Computed properties of BaCaCu2Se4 (P4/mmm)

This crystal was modelled from SrCaCu2O4 (P4/mmm; itself made from CaCuO2 by substitution) by replacing O by Se, then replacing Sr by Ba.

Method
VASP relaxed the cell in PBE, with PBE PAW potentials (Ca_sv, Cu, Se, Ba_sv), a 500 eV cutoff, Gaussian smearing of 0.1 eV. A copy was also relaxed with the machine-learned potential MACE-MPA-0.

Computing times, on virtual CPUs of a shared server
Method | k-points | One run
PBE (VASP) | 8×8×5 | 3.2 min on 2 CPUs
r2SCAN (VASP) | 8×8×5 | 7.2 min on 4 CPUs
MACE-MPA-0 | n/a | under 1 s on 1 CPU
One run is the wall time to compute the 8-atom cell from scratch, at fixed geometry with those k-points, plus any analysis of its bands, orbitals and charges, which differs between methods.

The density of states is a broadened average over interpolated bands, and can be 20% or more from the value at the Fermi level itself. The k-mesh alone can make changes of about 3% in the density of states, so its trend here is hardly resolved.

Structure
The crystal is tetragonal (P4/mmm). Its primitive cell in JSON:
{"lattice_angstrom": [[0.0, 0.0, 4.9248], [-4.9248, 0.0, 0.0], [0.0, -8.5126, 0.0]], "species": ["Se", "Se", "Se", "Se", "Ca", "Cu", "Cu", "Ba"], "fractional": [[0.5, 0.0, 0.7288], [0.0, 0.5, 0.7288], [0.5, 0.0, 0.2712], [0.0, 0.5, 0.2712], [0.5, 0.5, 0.5], [0.0, 0.0, 0.7382], [0.0, 0.0, 0.2618], [0.5, 0.5, 0.0]]}

Properties
Method | Formation energy (eV/atom) | Volume per atom (Å³) | Density of states at E_F (states/eV per atom) | Highest phonon at Γ (cm⁻¹)
PBE | −0.954 | 25.81 | 0.31 | n/a
MACE-MPA-0 | −0.967 | 25.70 | n/a | 199

It has no band gap in PBE, and the states at the Fermi level are mainly Se p.

Stability
At 0 K, local-orbital PBE in the program CP2K finds no imaginary vibration at the zone centre, though MACE-MPA-0 finds almost no stiffness against one strain.